Relaxed structures: La5RuSn2

The outermost plane of La on both faces of a (010) film of La5RuSn2 was replaced by Y, Nd or Lu. The film has 16 atoms in its cell. They relaxed, at the in-plane lattice that an earlier step gave it.

A (010) film of La5RuSn2, about 12 Å thick (on the ordered crystal's own axes), relaxed in PBEsol:
16
Lattice="4.7625 0 0 0 8.1316 0 0 0 24.212" pbc="T T F"
La 0 6.999 6.621
Sn 2.381 4.845 6.905
La 2.381 1.651 8.285
La 0 3.9 8.845
Ru 0 0.072 8.893
La 2.381 6.574 9.739
Sn 2.381 3.381 11.127
La 0 1.039 11.472
La 0 5.105 12.74
Sn 2.381 7.447 13.085
La 2.381 2.508 14.473
Ru 0 4.138 15.319
La 0 7.966 15.367
La 2.381 5.717 15.927
Sn 2.381 0.779 17.307
La 0 2.933 17.591

A (010) film of La5RuSn2, about 12 Å thick (on the ordered crystal's own axes), relaxed in r2SCAN:
16
Lattice="4.7625 0 0 0 8.1316 0 0 0 24.212" pbc="T T F"
La 0 7.02 6.482
Sn 2.381 4.855 6.756
La 2.381 1.662 8.18
La 0 3.918 8.747
Ru 0 0.068 8.799
La 2.381 6.561 9.679
Sn 2.381 3.369 11.089
La 0 1.007 11.422
La 0 5.073 12.79
Sn 2.381 7.435 13.123
La 2.381 2.495 14.533
Ru 0 4.134 15.413
La 0 7.983 15.465
La 2.381 5.728 16.032
Sn 2.381 0.789 17.456
La 0 2.954 17.73

A (010) film of La5RuSn2, about 12 Å thick (on the ordered crystal's own axes), with Y for the outermost La, relaxed in PBEsol:
16
Lattice="4.7625 0 0 0 8.1316 0 0 0 23.9703" pbc="T T F"
Y 0 6.851 6.656
Sn 2.381 4.918 6.787
La 2.381 1.598 8.112
La 0 3.871 8.702
Ru 0 0.15 8.896
La 2.381 6.614 9.687
Sn 2.381 3.397 10.969
La 0 1.062 11.359
La 0 5.128 12.611
Sn 2.381 7.463 13.001
La 2.381 2.548 14.283
Ru 0 4.216 15.074
La 0 7.937 15.269
La 2.381 5.664 15.858
Sn 2.381 0.852 17.183
Y 0 2.785 17.314

A (010) film of La5RuSn2, about 12 Å thick (on the ordered crystal's own axes), with Y for the outermost La, relaxed in r2SCAN:
16
Lattice="4.7625 0 0 0 8.1316 0 0 0 23.9703" pbc="T T F"
Y 0 6.866 6.519
Sn 2.381 4.927 6.634
La 2.381 1.599 8.005
La 0 3.879 8.595
Ru 0 0.138 8.808
La 2.381 6.603 9.631
Sn 2.381 3.399 10.928
La 0 1.047 11.312
La 0 5.113 12.658
Sn 2.381 7.465 13.042
La 2.381 2.538 14.339
Ru 0 4.204 15.162
La 0 7.945 15.375
La 2.381 5.665 15.966
Sn 2.381 0.862 17.337
Y 0 2.801 17.451

A (010) film of La5RuSn2, about 12 Å thick (on the ordered crystal's own axes), with Lu for the outermost La, relaxed in PBEsol:
16
Lattice="4.7625 0 0 0 8.1316 0 0 0 23.9703" pbc="T T F"
Sn 2.381 4.907 6.792
Lu 0 6.794 6.755
La 2.381 1.563 8.044
La 0 3.84 8.694
Ru 0 0.193 8.88
La 2.381 6.659 9.686
Sn 2.381 3.408 10.954
La 0 1.097 11.401
La 0 5.163 12.569
Sn 2.381 7.474 13.017
La 2.381 2.593 14.285
Ru 0 4.259 15.09
La 0 7.905 15.276
La 2.381 5.629 15.927
Sn 2.381 0.841 17.178
Lu 0 2.728 17.215

A (010) film of La5RuSn2, about 12 Å thick (on the ordered crystal's own axes), with Lu for the outermost La, relaxed in r2SCAN:
16
Lattice="4.7625 0 0 0 8.1316 0 0 0 23.9703" pbc="T T F"
Sn 2.381 4.867 6.637
Lu 0 6.763 6.589
La 2.381 1.525 7.857
La 0 3.806 8.587
Ru 0 0.214 8.709
La 2.381 6.693 9.581
Sn 2.381 3.457 10.913
La 0 1.136 11.403
La 0 5.202 12.567
Sn 2.381 7.522 13.057
La 2.381 2.628 14.389
Ru 0 4.28 15.262
La 0 7.871 15.383
La 2.381 5.591 16.114
Sn 2.381 0.801 17.334
Lu 0 2.697 17.382
